Relaxed structures: CdZn6Te7

In CdZn6Te7, every Te atom was replaced by O, S or Se. Each began in the structure of CdZn6Te7, and the atoms and the lattice relaxed within its symmetry.

CdZn6S7 (R3m), relaxed in PBEsol:
{"group": "R3m", "cell": {"a": 3.826, "c": 66.054}, "sites": [["Cd", "3a", 0, 0, 0.3581], ["S", "3a", 0, 0, 0.1092], ["S", "3a", 0, 0, 0.2488], ["S", "3a", 0, 0, 0.396], ["S", "3a", 0, 0, 0.5356], ["S", "3a", 0, 0, 0.675], ["S", "3a", 0, 0, 0.8224], ["S", "3a", 0, 0, 0.962], ["Zn", "3a", 0, 0, 0.0741], ["Zn", "3a", 0, 0, 0.2137], ["Zn", "3a", 0, 0, 0.5005], ["Zn", "3a", 0, 0, 0.6401], ["Zn", "3a", 0, 0, 0.7873], ["Zn", "3a", 0, 0, 0.9269]]}

CdZn6Se7 (R3m), relaxed in PBEsol:
{"group": "R3m", "cell": {"a": 4.022, "c": 69.333}, "sites": [["Cd", "3a", 0, 0, 0.642], ["Se", "3a", 0, 0, 0.0378], ["Se", "3a", 0, 0, 0.1776], ["Se", "3a", 0, 0, 0.3247], ["Se", "3a", 0, 0, 0.4643], ["Se", "3a", 0, 0, 0.6043], ["Se", "3a", 0, 0, 0.7511], ["Se", "3a", 0, 0, 0.8909], ["Zn", "3a", 0, 0, 0.0729], ["Zn", "3a", 0, 0, 0.2128], ["Zn", "3a", 0, 0, 0.3597], ["Zn", "3a", 0, 0, 0.4995], ["Zn", "3a", 0, 0, 0.7862], ["Zn", "3a", 0, 0, 0.9261]]}
